Tetragonal Ca2PtSn from first principles

The starting structure is a calculated one from the Alexandria database (agm001118601).

How was it computed?
We optimised the atoms and lattice with plane-wave r2SCAN in our DFT code, keeping the symmetry. For comparison we relaxed it with PBEsol (our DFT code).

Computing times, on virtual CPUs of a shared AMD EPYC server
Method | k-points | One run
r2SCAN (our DFT code) | 10×10×4 | 32 s on 1 CPU
PBEsol (our DFT code) | 10×10×4 | 17 s on 1 CPU
r2SCAN+SOC (our DFT code) | 10×10×4 | 72 s on 1 CPU
OFR2 (VASP) | 10×10×4 | not given
HSE06 (our DFT code) | 8×8×3 | 34 s on 2 CPUs
HISS (our DFT code) | 8×8×3 | 34 s on 2 CPUs
One run is the wall time to compute the 4-atom cell from scratch, at fixed geometry with those k-points, plus any analysis of its bands, orbitals and charges, which differs between methods.

The plasma energy is the unscreened one, from the bands' slopes on the Fermi surface, which was sampled on a fine grid of its own, and not on the k-mesh. It is not the plasmon's energy, which is shifted by transitions between bands. Among metals that have been measured, Drude fits to optical data mostly come within 10% of such values for simple and noble metals. They are up to about 40% lower for transition metals and their compounds, and lower still for strongly correlated ones. The mean over directions is a root mean square, and can be far from the value in any one direction: here the values in the basal plane and along c differ by a factor of up to 1.8. Spin-orbit coupling can matter with Pt: in tests on metals with 5d elements, it lowered the plasma energy by 5% typically and 17% at most. The product ρλ of resistivity and mean free path follows from the Fermi surface alone, which was sampled on a fine grid of its own, and not on the k-mesh. It assumes one mean free path λ for all electrons, and gives neither ρ nor λ by itself. The smaller it is, the less resistivity a thin film's or wire's surfaces add. As a guide to real films it is rough: among metals that have been measured, fits to resistivity against thickness match it for some, and are larger for most, at times tenfold. The mean over directions is a harmonic one, and can be far from the value in any one direction: here the values in the basal plane and along c differ by a factor of up to 2.6. Spin-orbit coupling can matter with Pt: in tests on W and Pt, it raised ρλ by 10 to 25%.

What does the calculation predict?
Property | r2SCAN | PBEsol
Formation energy (eV/atom) | −0.818 | −0.756
Volume per atom (Å³) | 24.43 | 23.69
Drude plasma energy (mean over directions), in eV | 5.68 | 5.67
Resistivity times mean free path, ρλ (mean over directions), in 10⁻¹⁶ Ω m² | 15.9 | 15.2

It has no band gap in r2SCAN. It has none in HSE06 or HISS either.

What is known of its stability?
At 0 K, PBEsol finds an imaginary vibration in a supercell of 128 atoms, which may only come from too few k-points, though PBEsol in the program VASP finds no imaginary vibration at the zone centre.

Where are the atoms?
The crystal is tetragonal (P4/mmm). Its primitive cell in fractional coordinates:
a, b, c = 3.433, 3.433, 8.289 Å; α, β, γ = 90°, 90°, 90°
Ca 0 0 0.2098
Ca 0 0 0.7902
Sn 0.5 0.5 0.5
Pt 0.5 0.5 0